Crystal record: CuIn6Sb2 (P-62m)

The starting structure is a calculated one from the Alexandria database (agm002268606).

Method
r2SCAN: meta-GGA DFT (VASP), gave the structure
PBEsol: plane-wave DFT (GPAW), relaxed for itself
MACE-MPA-0: machine-learned potential, relaxed for itself

Computing times, on virtual CPUs of a shared Intel Xeon server
Method | k-points | One run
r2SCAN (VASP) | 5×5×8 | not given
PBEsol (GPAW) | 5×5×8 | 2.9 min on 2 CPUs
MACE-MPA-0 | n/a | under 1 s on 1 CPU
One run is the wall time to compute the 9-atom cell from scratch, at fixed geometry with those k-points, plus any analysis of its bands, orbitals and charges, which differs between methods.

The density of states is a broadened average over interpolated bands, and can be 20% or more from the value at the Fermi level itself.

Structure
data_CuIn6Sb2
_symmetry_space_group_name_H-M 'P-62m'
_symmetry_Int_Tables_number 189
_cell_length_a 7.84
_cell_length_b 7.84
_cell_length_c 4.318
_cell_angle_alpha 90
_cell_angle_beta 90
_cell_angle_gamma 120
loop_
_atom_site_label
_atom_site_fract_x
_atom_site_fract_y
_atom_site_fract_z
Cu1 0 0 0
In1 0 0.6287 0
In2 0 0.2362 0.5
Sb1 0.3333 0.6667 0.5

Properties
Property | r2SCAN | PBEsol | MACE-MPA-0
Formation energy (eV/atom) | 0.027 | 0.029 | 0.037
Volume per atom (Å³) | 25.54 | 24.39 | 26.26
Density of states at E_F (states/eV per atom) | 0.45 | 0.45 | n/a
Highest phonon at Γ (cm⁻¹) | n/a | 144 | 119

It has no band gap in r2SCAN.

Stability
At 0 K, PBEsol finds almost no stiffness against one strain. In r2SCAN it is unstable against its elements.